Relaxed structures: NiTeSe

Films of NiTeSe with (11-20) faces were cut to different thicknesses. Each has the bulk's composition, and bare surfaces. The in-plane lattice was held at the bulk's, and all atoms relaxed.

NiTeSe (P3m1), relaxed in PBEsol (VASP):
{"group": "P3m1", "cell": {"a": 3.696, "c": 4.905}, "sites": [["Ni", "1a", 0, 0, 0.0145], ["Se", "1b", "1/3", "2/3", 0.2477], ["Te", "1c", "2/3", "1/3", 0.7378]]}

NiTeSe (P3m1), relaxed in revPBE (SIESTA):
{"group": "P3m1", "cell": {"a": 3.795, "c": 5.28}, "sites": [["Ni", "1a", 0, 0, 0.0139], ["Se", "1b", "1/3", "2/3", 0.239], ["Te", "1c", "2/3", "1/3", 0.7471]]}

The (11-20) surface of NiTeSe (P3m1), 3.7 Å film, relaxed in PBEsol (VASP):
6
Lattice="4.9027 0 0 0 6.4011 0 0 0 14.8528" pbc="T T F"
Se 3.513 1.6 6.301
Te 1.533 4.801 6.858
Ni 4.76 0 7.426
Ni 4.76 3.201 7.426
Te 1.533 1.6 7.995
Se 3.513 4.801 8.552

The (11-20) surface of NiTeSe (P3m1), 3.7 Å film, relaxed in revPBE (SIESTA):
6
Lattice="5.2808 0 0 0 6.5736 0 0 0 14.8528" pbc="T T F"
Se 3.779 1.643 6.364
Te 1.616 4.93 6.805
Ni 5.166 0 7.426
Ni 5.166 3.287 7.426
Te 1.616 1.643 8.048
Se 3.779 4.93 8.489

The (11-20) surface of NiTeSe (P3m1), 5.6 Å film, relaxed in PBEsol (VASP):
9
Lattice="4.9027 0 0 0 6.4011 0 0 0 16.7056" pbc="T T F"
Se 3.887 1.098 6.483
Te 1.072 5.266 6.476
Ni 4.796 3.156 6.925
Ni 4.862 0.07 8.353
Te 1.588 2.078 8.353
Se 3.457 4.417 8.353
Ni 4.796 3.156 9.781
Se 3.887 1.098 10.223
Te 1.072 5.266 10.23

The (11-20) surface of NiTeSe (P3m1), 5.6 Å film, relaxed in revPBE (SIESTA):
9
Lattice="5.2808 0 0 0 6.5736 0 0 0 16.7056" pbc="T T F"
Se 4.303 1.06 6.291
Te 0.947 5.463 6.434
Ni 5.214 3.173 6.964
Ni 5.257 0.312 8.353
Te 1.824 2.243 8.353
Se 3.676 4.35 8.353
Ni 5.214 3.173 9.742
Te 0.947 5.463 10.272
Se 4.303 1.06 10.415

The (11-20) surface of NiTeSe (P3m1), 7.4 Å film, relaxed in PBEsol (VASP):
12
Lattice="4.9027 0 0 0 6.4011 0 0 0 18.5584" pbc="T T F"
Te 0.959 5.34 6.364
Se 3.929 1.053 6.504
Ni 4.79 3.162 6.775
Ni 4.876 0.014 8.427
Te 1.41 2.113 8.387
Se 3.646 4.321 8.426
Se 3.646 1.12 10.132
Ni 4.876 3.214 10.132
Te 1.41 5.314 10.171
Ni 4.79 6.362 11.783
Se 3.929 4.253 12.054
Te 0.959 2.139 12.195

The (11-20) surface of NiTeSe (P3m1), 7.4 Å film, relaxed in revPBE (SIESTA):
12
Lattice="5.2808 0 0 0 6.5736 0 0 0 18.5584" pbc="T T F"
Te 0.926 5.477 6.211
Se 4.271 1.084 6.409
Ni 5.156 3.237 6.764
Ni 5.28 0.018 8.387
Te 1.502 2.179 8.382
Se 3.988 4.439 8.45
Se 3.988 1.152 10.109
Ni 5.28 3.305 10.171
Te 1.502 5.466 10.176
Ni 5.156 6.524 11.794
Se 4.271 4.371 12.149
Te 0.926 2.19 12.348

The (11-20) surface of NiTeSe (P3m1), 9.3 Å film, relaxed in PBEsol (VASP):
15
Lattice="4.9027 0 0 0 6.4011 0 0 0 20.4112" pbc="T T F"
Te 0.988 5.278 6.423
Se 3.853 1.069 6.532
Ni 4.757 3.144 6.828
Ni 4.869 0.026 8.4
Te 1.428 2.108 8.356
Se 3.627 4.339 8.439
Se 3.77 1.131 10.206
Ni 4.893 3.22 10.206
Te 1.32 5.327 10.206
Ni 4.869 0.026 12.011
Se 3.627 4.339 11.972
Te 1.428 2.108 12.056
Ni 4.757 3.144 13.583
Se 3.853 1.069 13.879
Te 0.988 5.278 13.988

The (11-20) surface of NiTeSe (P3m1), 9.3 Å film, relaxed in revPBE (SIESTA):
15
Lattice="5.2808 0 0 0 6.5736 0 0 0 20.4112" pbc="T T F"
Te 0.939 5.393 6.255
Se 4.154 1.101 6.442
Ni 5.108 3.205 6.798
Ni 5.269 0.039 8.348
Te 1.522 2.166 8.312
Se 3.981 4.471 8.439
Se 4.133 1.17 10.206
Ni 0.03 3.319 10.206
Te 1.418 5.49 10.206
Se 3.981 4.471 11.972
Ni 5.269 0.039 12.063
Te 1.522 2.166 12.099
Ni 5.108 3.205 13.613
Se 4.154 1.101 13.97
Te 0.939 5.393 14.156
